Relaxed structures: CaGe2O5

In CaGe2O5, every Ge atom was replaced by Ti or Pb. Each began in the structure of CaGe2O5, and the atoms and the lattice relaxed within its symmetry.

CaTi2O5 (P-1), held on the lattice of CaGe2O5, relaxed in r2SCAN (VASP):
{"group": "P-1", "cell": {"a": 5.431, "b": 5.55, "c": 6.891, "alpha": 105.24, "beta": 101.83, "gamma": 106.83}, "sites": [["Ca", "2i", 0.3446, 0.6876, 0.2317], ["O", "2i", 0.057, 0.6642, 0.8792], ["O", "2i", 0.1035, 0.9581, 0.2554], ["O", "2i", 0.2704, 0.3627, 0.597], ["O", "2i", 0.3034, 0.8878, 0.5889], ["O", "2i", 0.3771, 0.2194, 0.0268], ["Ti", "1a", 0, 0, 0], ["Ti", "1b", 0, 0, 0.5], ["Ti", "2i", 0.3202, 0.691, 0.757]]}

CaTi2O5 (P-1), held on the lattice of CaGe2O5, relaxed in PBEsol (VASP):
{"group": "P-1", "cell": {"a": 5.419, "b": 5.553, "c": 6.889, "alpha": 105.43, "beta": 101.67, "gamma": 106.89}, "sites": [["Ca", "2i", 0.3446, 0.6928, 0.2331], ["O", "2i", 0.0543, 0.6621, 0.8808], ["O", "2i", 0.111, 0.9687, 0.2584], ["O", "2i", 0.2728, 0.3627, 0.6075], ["O", "2i", 0.2994, 0.8816, 0.586], ["O", "2i", 0.3765, 0.2117, 0.0202], ["Ti", "1a", 0, 0, 0], ["Ti", "1b", 0, 0, 0.5], ["Ti", "2i", 0.3213, 0.6937, 0.7613]]}
